Relaxed structures: Ti2NbTa2C5

The amount of B in Ti2NbTa2C5 was varied, by putting it in place of one C atom (next to 3 Nb and 3 Ta) in cells of 30 and 10 atoms. In each cell the atoms and the lattice relaxed.

B substituting for C (next to 3 Nb and 3 Ta) in Ti2NbTa2C5 (R3m), 6.67% B, relaxed in PBEsol (VASP):
30
Lattice="0.0001 -5.3929 -0.0007 -4.6705 2.6965 0.0014 1.5597 -0.9005 -12.6732" pbc="T T T"
C 0.003 -3.605 -12.585
C -1.547 -0.897 -12.584
C -3.117 1.8 -12.584
Ti 0.002 -0.001 -11.353
Ti -1.554 -2.699 -11.349
Ti -3.111 -0.001 -11.348
C -3.112 -1.8 -10.131
C 0.002 -1.798 -10.132
C -1.554 0.897 -10.133
Ti 0.002 -3.597 -8.927
Ti -1.554 -0.9 -8.926
Ti -3.112 1.797 -8.926
C -1.555 -2.699 -7.673
C -3.111 0 -7.673
C -0.001 0 -7.674
Ta -3.112 -1.799 -6.407
Ta 0.002 -1.798 -6.407
Ta -1.556 0.898 -6.413
C -0.004 -3.599 -5.11
C -1.556 -0.894 -5.109
C -3.107 1.794 -5.108
Ta -1.557 -2.679 -3.81
Ta -3.129 -0.008 -3.81
Ta 0.016 -0.009 -3.811
C -3.113 -1.798 -2.517
C 0.001 -1.798 -2.517
B -1.556 0.898 -2.502
Nb 0.019 -3.585 -1.192
Nb -1.556 -0.92 -1.191
Nb -3.132 1.808 -1.189

B substituting for C (next to 3 Nb and 3 Ta) in Ti2NbTa2C5 (R3m), 20% B, relaxed in PBEsol (VASP):
10
Lattice="-3.1239 0 0 1.5619 -2.7053 0 1.5619 0.9018 12.7365" pbc="T T T"
C 0 0 0.111
Ti 0 -1.804 1.35
C -1.562 -0.902 2.56
Ti 0 0 3.766
C 0 -1.804 5.016
Ta -1.562 -0.902 6.269
C 0 0 7.579
Ta 0 -1.804 8.869
B 1.562 -0.902 10.217
Nb 0 0 11.577
